C14H10As4 (P-1)

This crystal was built from C14H10N4 (P-1) by replacing N by As.

How was it computed?
Structure relaxed by r2SCAN+D3(BJ) in our DFT code. Also run on that structure: the hybrid HSE06+D3(BJ) (VASP).

Computing times, on virtual CPUs of a shared AMD EPYC server
Method | k-points | One run
r2SCAN+D3(BJ) (our DFT code) | 3×3×3 | 57 s on 1 CPU
r2SCAN+D3(BJ) (VASP) | 3×3×3 | not given
r2SCAN+D4 (VASP) | 3×3×3 | not given
TASK (VASP) | 3×3×3 | not given
revPBE0 (our DFT code) | 2×2×2 | 60 s on 1 CPU
HSE06+D3(BJ) (VASP) | 2×2×2 | not given
One run is the wall time to compute the 28-atom cell from scratch, at fixed geometry with those k-points, plus any analysis of its bands, orbitals and charges, which differs between methods.

An atom moved by 1.5 Å as the cell relaxed, so its bonds may not be those that it was built with. The cell's proportions changed by 47% as it relaxed. The formation energy's elemental references include diamond-cubic C.

Where are the atoms?
The crystal is triclinic, P-1 (No. 2), with a = 7.100 Å, b = 7.104 Å, c = 8.255 Å, α = 73.2°, β = 71.0°, γ = 62.0°. Its sites are H 2i (0.581, 0.283, 0.433), 2i (0.201, 0.075, 0.972), 2i (0.028, 0.585, 0.142), 2i (0.684, 0.506, 0.204), 2i (0.511, 0.837, 0.014); C 2i (0.692, 0.128, 0.392), 2i (0.709, 0.109, 0.228), 2i (0.174, 0.090, 0.845), 2i (0.039, 0.288, 0.781), 2i (0.600, 0.308, 0.112), 2i (0.601, 0.503, 0.116), 2i (0.503, 0.691, 0.008); As 2i (0.091, 0.621, 0.415), 2i (0.148, 0.068, 0.435).

What does the calculation predict?
Method | Band gap (eV) | Formation energy (eV/atom) | Volume per atom (Å³) | Harmonic-mean electron mass (m_e)
r2SCAN+D3(BJ) | 1.10 | 0.113 | 12.25 | 0.574
HSE06+D3(BJ) | 1.65 | n/a | n/a | n/a

In r2SCAN+D3(BJ) the gap is direct; the valence edge is mainly C p and As p; the conduction edge is mainly C p. revPBE0 typically makes a semiconductor's gap 0.6 eV too wide. The hybrid revPBE0 in our DFT code disagrees on the band gap, giving 2.35 eV. The machine-learned potential SevenNet-l3i5+D3(BJ) has no result, as it relaxes the crystal to another structure.

What is known of its stability?
At 0 K, rVV10 in our DFT code finds almost no stiffness against one strain. In r2SCAN+D3(BJ) it is unstable against its elements.